Relaxed structures: Ga3AlBAs5

Films of Ga3AlBAs5 with (100) faces were cut to different thicknesses. Each has the bulk's composition, and bare surfaces. Indices refer to the conventional cell of the ordered crystal (Imm2). On the tetragonal axes of the simpler crystal in which B and Al aren't told apart, (100) is of the type {100}. The in-plane lattice was held at the bulk's, and all atoms relaxed.

Ga3AlBAs5 (Imm2), relaxed in r2SCAN+D3(BJ):
{"group": "Imm2", "cell": {"a": 3.845, "b": 3.855, "c": 27.772}, "sites": [["Al", "2a", 0, 0, 0.5933], ["As", "2b", 0, 0.5, 0.0399], ["As", "2b", 0, 0.5, 0.2502], ["As", "2b", 0, 0.5, 0.4594], ["As", "2b", 0, 0.5, 0.6455], ["As", "2b", 0, 0.5, 0.8547], ["B", "2a", 0, 0, 0.9995], ["Ga", "2a", 0, 0, 0.1981], ["Ga", "2a", 0, 0, 0.4069], ["Ga", "2a", 0, 0, 0.8025]]}

The (100) surface of Ga3AlBAs5 (Imm2), 3.8 Å film, relaxed in r2SCAN:
20
Lattice="3.872 0 0 0 27.8825 0 0 0 14.9248" pbc="T T F"
As 0 4.143 4.826
As 0 9.604 5.485
Al 1.936 3.075 5.74
Ga 1.936 8.525 6.413
Ga 0 5.69 6.639
As 0 26.185 6.8
B 0 0.27 7.025
Ga 0 11.383 7.062
As 1.936 1.239 7.243
As 0 20.504 7.152
As 0 15.18 7.682
As 1.936 6.563 7.772
B 1.936 14.211 7.9
Ga 1.936 25.324 7.863
As 1.936 12.244 8.125
Ga 1.936 19.631 8.286
Ga 0 22.467 8.512
Al 0 17.016 9.185
As 1.936 23.545 9.44
As 1.936 18.084 10.099

The (100) surface of Ga3AlBAs5 (Imm2), 3.8 Å film, relaxed in PBEsol:
20
Lattice="3.861 0 0 0 27.8608 0 0 0 14.9248" pbc="T T F"
As 0 4.156 4.81
As 0 9.545 5.581
Al 1.93 3.112 5.79
Ga 1.93 8.472 6.536
Ga 0 5.656 6.669
As 0 26.221 6.786
B 0 0.322 7.068
Ga 0 11.381 7.1
As 0 20.409 7.063
As 1.93 1.275 7.31
As 0 15.206 7.614
Ga 1.93 25.312 7.825
As 1.93 6.479 7.862
B 1.93 14.252 7.857
As 1.93 12.29 8.139
Ga 1.93 19.587 8.256
Ga 0 22.402 8.389
Al 0 17.042 9.135
As 1.93 23.475 9.344
As 1.93 18.086 10.115

The (100) surface of Ga3AlBAs5 (Imm2), 3.8 Å film, relaxed in r2SCAN+D3(BJ):
20
Lattice="3.8549 0 0 0 27.7682 0 0 0 14.9248" pbc="T T F"
As 0 4.145 4.839
As 0 9.545 5.486
Al 1.927 3.075 5.763
Ga 1.927 8.475 6.435
Ga 0 5.664 6.674
As 0 26.078 6.801
B 0 0.276 7.046
Ga 0 11.328 7.057
As 0 20.416 7.104
As 1.927 1.245 7.275
As 0 15.129 7.65
As 1.927 6.532 7.821
B 1.927 14.16 7.879
Ga 1.927 25.212 7.868
As 1.927 12.194 8.124
Ga 1.927 19.548 8.25
Ga 0 22.359 8.49
Al 0 16.959 9.162
As 1.927 23.429 9.439
As 1.927 18.029 10.086

The (100) surface of Ga3AlBAs5 (Imm2), 5.8 Å film, relaxed in r2SCAN:
30
Lattice="3.872 0 0 0 27.8825 0 0 0 16.8497" pbc="T T F"
As 0 4.157 6.185
As 0 9.926 6.186
As 0 20.917 6.194
As 0 14.909 6.337
As 0 26.851 6.476
Al 1.936 2.884 6.783
Ga 1.936 8.646 6.805
Ga 1.936 19.646 6.828
Ga 1.936 25.481 6.883
B 1.936 14.071 7.017
As 1.936 1.047 8.425
Ga 0 5.28 8.425
As 1.936 6.818 8.425
Ga 0 11.02 8.425
As 1.936 12.595 8.425
Al 0 16.261 8.425
As 1.936 17.797 8.425
Ga 0 22.049 8.425
As 1.936 23.58 8.425
B 0 27.729 8.425
B 1.936 14.071 9.832
Ga 1.936 8.646 10.044
Ga 1.936 19.646 10.022
Ga 1.936 25.481 9.967
Al 1.936 2.884 10.067
As 0 26.851 10.374
As 0 14.909 10.512
As 0 4.157 10.665
As 0 9.926 10.664
As 0 20.917 10.656

The (100) surface of Ga3AlBAs5 (Imm2), 5.8 Å film, relaxed in PBEsol:
30
Lattice="3.861 0 0 0 27.8608 0 0 0 16.8497" pbc="T T F"
As 0 4.17 6.176
As 0 9.935 6.179
As 0 20.906 6.188
As 0 14.881 6.329
As 0 26.853 6.477
Al 1.93 2.886 6.807
Ga 1.93 8.651 6.824
Ga 1.93 19.631 6.847
Ga 1.93 25.471 6.902
B 1.93 14.068 7.034
As 1.93 1.022 8.425
Ga 0 5.256 8.425
As 1.93 6.806 8.425
Ga 0 10.999 8.425
As 1.93 12.581 8.425
Al 0 16.212 8.425
As 1.93 17.763 8.425
Ga 0 22.008 8.425
As 1.93 23.551 8.425
B 0 27.703 8.425
B 1.93 14.068 9.816
Ga 1.93 25.471 9.948
Al 1.93 2.886 10.043
Ga 1.93 8.651 10.025
Ga 1.93 19.631 10.003
As 0 26.853 10.372
As 0 14.881 10.521
As 0 4.17 10.674
As 0 9.935 10.671
As 0 20.906 10.662

The (100) surface of Ga3AlBAs5 (Imm2), 5.8 Å film, relaxed in r2SCAN+D3(BJ):
30
Lattice="3.8549 0 0 0 27.7682 0 0 0 16.8497" pbc="T T F"
As 0 4.149 6.182
As 0 9.89 6.183
As 0 20.837 6.191
As 0 14.846 6.336
As 0 26.746 6.473
Al 1.927 2.872 6.781
Ga 1.927 8.607 6.804
Ga 1.927 19.564 6.826
Ga 1.927 25.374 6.881
B 1.927 14.01 7.016
As 1.927 1.046 8.425
Ga 0 5.253 8.425
As 1.927 6.79 8.425
Ga 0 10.968 8.425
As 1.927 12.539 8.425
Al 0 16.189 8.425
As 1.927 17.723 8.425
Ga 0 21.953 8.425
As 1.927 23.482 8.425
B 0 27.618 8.425
B 1.927 14.01 9.834
Ga 1.927 8.607 10.045
Ga 1.927 19.564 10.024
Ga 1.927 25.374 9.969
Al 1.927 2.872 10.069
As 0 26.746 10.376
As 0 14.846 10.514
As 0 4.149 10.668
As 0 9.89 10.667
As 0 20.837 10.658

The (100) surface of Ga3AlBAs5 (Imm2), 7.7 Å film, relaxed in r2SCAN:
40
Lattice="3.872 0 0 0 27.8825 0 0 0 18.7745" pbc="T T F"
As 0 20.758 5.92
As 0 4.296 6.181
As 0 26.924 6.309
As 0 10.046 6.488
As 0 14.723 6.536
Ga 1.936 19.593 6.721
Al 1.936 3.044 6.825
Ga 1.936 25.585 6.756
Ga 1.936 8.8 7.161
B 1.936 13.967 7.314
Ga 0 22.108 7.984
As 1.936 23.589 8.086
B 0 27.849 8.202
As 1.936 1.12 8.296
Ga 0 5.427 8.367
Al 0 16.383 8.36
As 1.936 17.859 8.394
As 1.936 6.891 8.638
Ga 0 11.154 8.689
As 1.936 12.651 8.86
As 0 26.592 9.915
As 0 20.832 10.136
Ga 1.936 25.095 10.085
Al 1.936 2.441 10.414
As 0 3.918 10.38
Ga 1.936 19.368 10.408
As 0 15.061 10.478
B 1.936 13.908 10.573
As 0 9.647 10.689
Ga 1.936 8.167 10.79
B 0 0.026 11.461
Ga 0 22.741 11.614
Al 0 16.985 11.949
Ga 0 11.643 12.019
Ga 0 5.652 12.054
As 1.936 0.782 12.239
As 1.936 23.987 12.287
As 1.936 12.983 12.466
As 1.936 18.237 12.593
As 1.936 6.817 12.854

The (100) surface of Ga3AlBAs5 (Imm2), 7.7 Å film, relaxed in PBEsol:
40
Lattice="3.861 0 0 0 27.8608 0 0 0 18.7745" pbc="T T F"
As 0 20.723 5.907
As 0 4.314 6.155
As 0 26.911 6.301
As 0 10.077 6.509
As 0 14.693 6.557
Ga 1.93 19.568 6.746
Al 1.93 3.061 6.847
Ga 1.93 25.568 6.775
Ga 1.93 8.825 7.202
B 1.93 13.958 7.344
Ga 0 22.065 7.974
As 1.93 23.55 8.072
B 0 27.833 8.183
As 1.93 1.1 8.274
Ga 0 5.422 8.348
Al 0 16.351 8.388
As 1.93 17.838 8.426
As 1.93 6.886 8.644
Ga 0 11.146 8.728
As 1.93 12.65 8.892
As 0 26.581 9.883
Ga 1.93 25.077 10.047
As 0 20.816 10.13
As 0 3.907 10.348
Al 1.93 2.421 10.387
Ga 1.93 19.352 10.426
As 0 15.03 10.5
B 1.93 13.902 10.591
As 0 9.62 10.703
Ga 1.93 8.134 10.801
B 0 0.028 11.431
Ga 0 22.755 11.573
Al 0 16.992 11.928
Ga 0 5.637 12.028
Ga 0 11.637 11.999
As 1.93 0.763 12.217
As 1.93 24.007 12.266
As 1.93 12.98 12.474
As 1.93 18.244 12.62
As 1.93 6.793 12.867

The (100) surface of Ga3AlBAs5 (Imm2), 7.7 Å film, relaxed in r2SCAN+D3(BJ):
40
Lattice="3.8549 0 0 0 27.7682 0 0 0 18.7745" pbc="T T F"
As 0 20.688 5.919
As 0 4.278 6.185
As 0 26.825 6.322
As 0 10.001 6.475
As 0 14.659 6.517
Ga 1.927 19.521 6.72
Al 1.927 3.027 6.838
Ga 1.927 25.483 6.769
Ga 1.927 8.756 7.157
B 1.927 13.906 7.298
Ga 0 22.017 7.99
As 1.927 23.495 8.102
B 0 27.737 8.22
As 1.927 1.117 8.32
Al 0 16.313 8.341
Ga 0 5.397 8.371
As 1.927 17.788 8.388
As 1.927 6.859 8.643
Ga 0 11.102 8.674
As 1.927 12.597 8.847
As 0 26.481 9.928
As 0 20.743 10.132
Ga 1.927 24.987 10.1
Al 1.927 2.429 10.433
As 0 3.904 10.387
Ga 1.927 19.281 10.403
As 0 15.002 10.454
B 1.927 13.853 10.554
As 0 9.611 10.673
Ga 1.927 8.133 10.785
B 0 0.022 11.476
Ga 0 22.64 11.618
Al 0 16.911 11.937
Ga 0 11.599 12.006
Ga 0 5.636 12.055
As 1.927 0.775 12.257
As 1.927 23.885 12.3
As 1.927 12.941 12.452
As 1.927 18.162 12.589
As 1.927 6.804 12.856
